Relaxed structures: GaP

Biaxial strain was applied to GaP in the (10-10) plane. Positive strain is tensile. The atoms and the rest of the lattice relaxed, so that the only stress is the imposed one.

GaP (P63mc), relaxed in optB88-vdW (VASP):
{"group": "P6_3mc", "cell": {"a": 3.874, "c": 6.394}, "sites": [["Ga", "2b", "1/3", "2/3", 0.0002], ["P", "2b", "1/3", "2/3", 0.3738]]}

GaP (P63mc), -1.5% biaxial strain in the (10-10) plane, relaxed in r2SCAN (our DFT code):
{"group": "Cmc2_1", "cell": {"a": 3.785, "b": 6.709, "c": 6.241}, "sites": [["Ga", "4a", 0, 0.3331, 0.0006], ["P", "4a", 0, 0.3361, 0.6253]]}

GaP (P63mc), -1.5% biaxial strain in the (10-10) plane, relaxed in PBEsol (our DFT code):
{"group": "Cmc2_1", "cell": {"a": 3.776, "b": 6.697, "c": 6.223}, "sites": [["Ga", "4a", 0, 0.333, 0.0008], ["P", "4a", 0, 0.3363, 0.6252]]}

GaP (P63mc), -1.5% biaxial strain in the (10-10) plane, relaxed in optB88-vdW (VASP):
{"group": "Cmc2_1", "cell": {"a": 3.816, "b": 6.764, "c": 6.298}, "sites": [["Ga", "4a", 0, 0.3329, 0.0006], ["P", "4a", 0, 0.3362, 0.6254]]}

GaP (P63mc), -1.5% biaxial strain in the (10-10) plane, relaxed in r2SCAN+D3(BJ)-ATM (our DFT code):
{"group": "Cmc2_1", "cell": {"a": 3.771, "b": 6.686, "c": 6.22}, "sites": [["Ga", "4a", 0, 0.333, 0.0006], ["P", "4a", 0, 0.3361, 0.6254]]}

GaP (P63mc), -1.5% biaxial strain in the (10-10) plane, relaxed in LDA (CP2K):
{"group": "Cmc2_1", "cell": {"a": 3.75, "b": 6.65, "c": 6.186}, "sites": [["Ga", "4a", 0, 0.333, 0.0007], ["P", "4a", 0, 0.3362, 0.6253]]}

GaP (P63mc), -0.75% biaxial strain in the (10-10) plane, relaxed in r2SCAN (our DFT code):
{"group": "Cmc2_1", "cell": {"a": 3.813, "b": 6.681, "c": 6.289}, "sites": [["Ga", "4a", 0, 0.3332, 0.0003], ["P", "4a", 0, 0.3347, 0.6257]]}

GaP (P63mc), -0.75% biaxial strain in the (10-10) plane, relaxed in PBEsol (our DFT code):
{"group": "Cmc2_1", "cell": {"a": 3.804, "b": 6.668, "c": 6.27}, "sites": [["Ga", "4a", 0, 0.3332, 0.0004], ["P", "4a", 0, 0.3347, 0.6256]]}

GaP (P63mc), -0.75% biaxial strain in the (10-10) plane, relaxed in optB88-vdW (VASP):
{"group": "Cmc2_1", "cell": {"a": 3.845, "b": 6.736, "c": 6.346}, "sites": [["Ga", "4a", 0, 0.3332, 0.0002], ["P", "4a", 0, 0.3347, 0.6258]]}

GaP (P63mc), -0.75% biaxial strain in the (10-10) plane, relaxed in r2SCAN+D3(BJ)-ATM (our DFT code):
{"group": "Cmc2_1", "cell": {"a": 3.8, "b": 6.658, "c": 6.267}, "sites": [["Ga", "4a", 0, 0.3332, 0.0002], ["P", "4a", 0, 0.3347, 0.6258]]}

GaP (P63mc), -0.75% biaxial strain in the (10-10) plane, relaxed in LDA (CP2K):
{"group": "Cmc2_1", "cell": {"a": 3.778, "b": 6.621, "c": 6.233}, "sites": [["Ga", "4a", 0, 0.3332, 0.0002], ["P", "4a", 0, 0.3347, 0.6258]]}

GaP (P63mc), +0.75% biaxial strain in the (10-10) plane, relaxed in r2SCAN (our DFT code):
{"group": "Cmc2_1", "cell": {"a": 3.871, "b": 6.63, "c": 6.384}, "sites": [["Ga", "4a", 0, 0.3334, 0.5004], ["P", "4a", 0, 0.3321, 0.8736]]}

GaP (P63mc), +0.75% biaxial strain in the (10-10) plane, relaxed in PBEsol (our DFT code):
{"group": "Cmc2_1", "cell": {"a": 3.862, "b": 6.612, "c": 6.365}, "sites": [["Ga", "4a", 0, 0.3334, 0.5004], ["P", "4a", 0, 0.332, 0.8736]]}

GaP (P63mc), +0.75% biaxial strain in the (10-10) plane, relaxed in optB88-vdW (VASP):
{"group": "Cmc2_1", "cell": {"a": 3.903, "b": 6.684, "c": 6.442}, "sites": [["Ga", "4a", 0, 0.3335, 0.5005], ["P", "4a", 0, 0.3321, 0.8735]]}

GaP (P63mc), +0.75% biaxial strain in the (10-10) plane, relaxed in r2SCAN+D3(BJ)-ATM (our DFT code):
{"group": "Cmc2_1", "cell": {"a": 3.857, "b": 6.606, "c": 6.362}, "sites": [["Ga", "4a", 0, 0.3334, 0.5005], ["P", "4a", 0, 0.332, 0.8735]]}

GaP (P63mc), +0.75% biaxial strain in the (10-10) plane, relaxed in LDA (CP2K):
{"group": "Cmc2_1", "cell": {"a": 3.835, "b": 6.567, "c": 6.327}, "sites": [["Ga", "4a", 0, 0.3334, 0.5005], ["P", "4a", 0, 0.332, 0.8735]]}

GaP (P63mc), +1.5% biaxial strain in the (10-10) plane, relaxed in r2SCAN (our DFT code):
{"group": "Cmc2_1", "cell": {"a": 3.9, "b": 6.606, "c": 6.431}, "sites": [["Ga", "4a", 0, 0.3335, 0.5007], ["P", "4a", 0, 0.3309, 0.8733]]}

GaP (P63mc), +1.5% biaxial strain in the (10-10) plane, relaxed in PBEsol (our DFT code):
{"group": "Cmc2_1", "cell": {"a": 3.891, "b": 6.586, "c": 6.412}, "sites": [["Ga", "4a", 0, 0.3335, 0.9993], ["P", "4a", 0, 0.3307, 0.6267]]}

GaP (P63mc), +1.5% biaxial strain in the (10-10) plane, relaxed in optB88-vdW (VASP):
{"group": "Cmc2_1", "cell": {"a": 3.932, "b": 6.66, "c": 6.49}, "sites": [["Ga", "4a", 0, 0.3336, 0.5007], ["P", "4a", 0, 0.3308, 0.8733]]}

GaP (P63mc), +1.5% biaxial strain in the (10-10) plane, relaxed in r2SCAN+D3(BJ)-ATM (our DFT code):
{"group": "Cmc2_1", "cell": {"a": 3.886, "b": 6.581, "c": 6.409}, "sites": [["Ga", "4a", 0, 0.3335, 0.5007], ["P", "4a", 0, 0.3308, 0.8733]]}

GaP (P63mc), +1.5% biaxial strain in the (10-10) plane, relaxed in LDA (CP2K):
{"group": "Cmc2_1", "cell": {"a": 3.864, "b": 6.541, "c": 6.374}, "sites": [["Ga", "4a", 0, 0.3335, 0.5008], ["P", "4a", 0, 0.3308, 0.8732]]}

GaP (P63mc), +1.5% biaxial strain in the (10-10) plane, other dimensions held, relaxed in r2SCAN (our DFT code):
{"group": "Cmc2_1", "cell": {"a": 3.9, "b": 6.655, "c": 6.431}, "sites": [["Ga", "4a", 0, 0.3335, 0.5004], ["P", "4a", 0, 0.3317, 0.8736]]}

GaP (P63mc), +1.5% biaxial strain in the (10-10) plane, other dimensions held, relaxed in PBEsol (our DFT code):
{"group": "Cmc2_1", "cell": {"a": 3.891, "b": 6.639, "c": 6.412}, "sites": [["Ga", "4a", 0, 0.3334, 0.9996], ["P", "4a", 0, 0.3317, 0.6264]]}

GaP (P63mc), +1.5% biaxial strain in the (10-10) plane, other dimensions held, relaxed in optB88-vdW (VASP):
{"group": "Cmc2_1", "cell": {"a": 3.932, "b": 6.71, "c": 6.49}, "sites": [["Ga", "4a", 0, 0.3336, 0.5005], ["P", "4a", 0, 0.3317, 0.8735]]}

GaP (P63mc), +1.5% biaxial strain in the (10-10) plane, other dimensions held, relaxed in r2SCAN+D3(BJ)-ATM (our DFT code):
{"group": "Cmc2_1", "cell": {"a": 3.886, "b": 6.631, "c": 6.409}, "sites": [["Ga", "4a", 0, 0.3335, 0.5005], ["P", "4a", 0, 0.3317, 0.8735]]}

GaP (P63mc), +1.5% biaxial strain in the (10-10) plane, other dimensions held, relaxed in LDA (CP2K):
{"group": "Cmc2_1", "cell": {"a": 3.864, "b": 6.593, "c": 6.374}, "sites": [["Ga", "4a", 0, 0.3334, 0.5005], ["P", "4a", 0, 0.3317, 0.8735]]}
